Crystal record: Ag3ScAl2O6 (C2/m)

This crystal was derived from AgAlO2 (R-3m) by replacing 33.3% of the Al by Sc in an ordered pattern.

Method
r2SCAN: meta-GGA DFT (VASP), gave the structure
HSE06: hybrid DFT (our DFT code), at the r2SCAN geometry
PBEsol: plane-wave DFT (VASP), relaxed for itself

Computing times, on virtual CPUs of a shared AMD EPYC server
Method | k-points | One run
r2SCAN (VASP) | 6×6×5 | not given
PBEsol (VASP) | 6×6×5 | not given
r2SCAN+rVV10 (VASP) | 6×6×5 | not given
HSE06 (our DFT code) | 4×4×3 | 64 s on 1 CPU
HISS (our DFT code) | 4×4×3 | 76 s on 1 CPU
HSE06+BSE (VASP) | 6×6×4 | not given
One run is the wall time to compute the 12-atom cell from scratch, at fixed geometry with those k-points, plus any analysis of its bands, orbitals and charges, which differs between methods. The time of a method with +BSE in its name includes its semilocal bands and screening, but not the run whose gap it borrows.

Optical values are for the mean permittivity over polarisations, from direct transitions, broadened by 0.1 eV or more, and lack excitons, local fields and phonons. They have a k-mesh of their own (8×8×8), which can leave them a few per cent off. For HSE06 they come from the transitions of r2SCAN, all moved by the difference between the direct gaps, which can jump by a few tenths of an eV where that gap changes its k-point or its bands. The onset of absorption is not the band gap. In tests on known crystals, it was typically 23% too low in PBEsol and 8% too low in r2SCAN, but 9% too high with the hybrid HSE06. In tests on transparent crystals, the index at 589 nm was typically 11% too high in PBEsol and 6% too high in r2SCAN, and 3 or 4% off with the hybrid HSE06.

Structure
data_Ag3ScAl2O6
_symmetry_space_group_name_H-M 'C2/m'
_symmetry_Int_Tables_number 12
_cell_length_a 5.173
_cell_length_b 8.961
_cell_length_c 6.384
_cell_angle_alpha 90
_cell_angle_beta 105.7
_cell_angle_gamma 90
loop_
_atom_site_label
_atom_site_fract_x
_atom_site_fract_y
_atom_site_fract_z
O1 0.0864 0 0.3403
O2 0.1271 0.3202 0.3407
Sc1 0 0.5 0.5
Al1 0 0.1666 0.5
Ag1 0 0 0
Ag2 0 0.3302 0

Stability
At 0 K, PBEsol finds no imaginary vibration at the zone centre. Its r2SCAN energy of mixing from AgAlO2 and AgScO2 in the R-3m structure is +29 meV/atom.

Properties
Band gap (eV): r2SCAN gives 1.98, HSE06 gives 2.91, PBEsol gives 1.68
Formation energy (eV/atom): r2SCAN gives −2.303, PBEsol gives −2.132
Volume per atom (Å³): r2SCAN gives 11.87, PBEsol gives 11.75
Onset of strong absorption (10 per μm), in eV: r2SCAN gives 3.27, HSE06 gives 4.13, PBEsol gives 2.76
Reflectance at 589 nm (%): r2SCAN gives 18.3, HSE06 gives 15.2, PBEsol gives 22.5

In r2SCAN the gap is direct in this ordered cell; the valence edge is mainly Ag d and O p. The hybrid HISS in our DFT code disagrees on the band gap, giving 3.66 eV. Excitons were added by the Bethe-Salpeter equation (HSE06+BSE, in VASP), on r2SCAN bands moved rigidly to the gap of HSE06. The equation's k-mesh and limited bands can put its refractive index 5% off, or 10% near the absorption edge. HSE06's gap is often 1 to 3 eV too narrow in a wide-gap crystal, and about 1 eV in a thin film, which puts the excitons too low by as much, and an index up to 15% too high. In HSE06+BSE, the mean refractive index at 589 nm is 2.51.